Relaxed structures: SnSi7

One point defect at a time was put into SnSi7: Si vacancy (site 1 of 7); Sn vacancy. The perfect cell has 32 atoms. Its lattice was held, and the atoms relaxed.

A neutral Si vacancy (site 1 of 7) in SnSi7 (Cm), 32-atom cell, relaxed in PBEsol (VASP):
31
Lattice="0 -7.8445 0 3.1409 -3.9223 -6.0182 11.4783 3.9223 6.0377" pbc="T T T"
Si 2.942 -9.821 -4.887
Si 2.942 -5.868 -4.887
Si 5.022 -9.864 -3.783
Si 5.022 -5.825 -3.783
Sn 5.362 -7.845 -2.297
Sn 5.011 -3.922 -2.086
Si 1.5 -7.845 -1.803
Si 8.739 -5.841 -1.797
Si 8.739 -2.003 -1.797
Si 7.639 -7.845 -1.13
Si 0.632 -5.713 -1.115
Si 7.476 -3.922 -1.086
Si 0.632 -2.131 -1.115
Si 10.868 -5.833 -0.673
Si 2.729 -3.922 -0.692
Si 10.868 -2.011 -0.673
Si 3.513 -7.845 -0.555
Si 11.102 0 0.586
Si 3.639 -5.829 0.703
Si 11.086 -3.922 0.717
Si 3.639 -2.016 0.703
Si 7.055 0 1.172
Si 7.15 -3.922 1.267
Si 5.829 -5.859 1.816
Si 13.235 -3.922 1.829
Si 5.829 -1.986 1.816
Si 13.181 0 1.785
Si 9.264 0 2.057
Si 9.333 -3.922 2.256
Sn 9.757 -1.861 3.74
Sn 9.757 1.861 3.74

A neutral Sn vacancy in SnSi7 (Cm), 32-atom cell, relaxed in PBEsol (VASP):
31
Lattice="0 -7.8445 0 3.1409 -3.9223 -6.0182 11.4783 3.9223 6.0377" pbc="T T T"
Si 3.036 -9.86 -4.746
Si 3.036 -5.829 -4.746
Si 5.18 -5.347 -3.691
Si 5.18 -2.497 -3.691
Sn 5.373 -7.845 -2.581
Si 1.484 -7.845 -1.768
Si 8.642 -5.829 -1.801
Si 1.499 -3.922 -1.764
Si 8.642 -2.016 -1.801
Si 7.257 -3.922 -1.269
Si 7.554 -7.845 -1.174
Si 3.612 -7.845 -0.708
Si 10.736 -5.853 -0.602
Si 3.585 -3.922 -0.571
Si 10.736 -1.992 -0.602
Si 3.741 -5.939 0.694
Si 11.121 -3.922 0.73
Si 3.741 -1.906 0.694
Si 11.021 0 0.687
Si 7.037 -3.922 1.112
Si 7.075 0 1.159
Si 5.863 -5.891 1.831
Si 5.863 -1.953 1.831
Si 13.159 0 1.849
Si 13.294 -3.922 1.886
Si 9.216 -3.922 2.111
Si 9.215 0 2.169
Sn 9.523 -1.979 3.731
Sn 9.523 1.979 3.731
Si 11.805 -1.967 4.966
Si 11.805 1.967 4.966
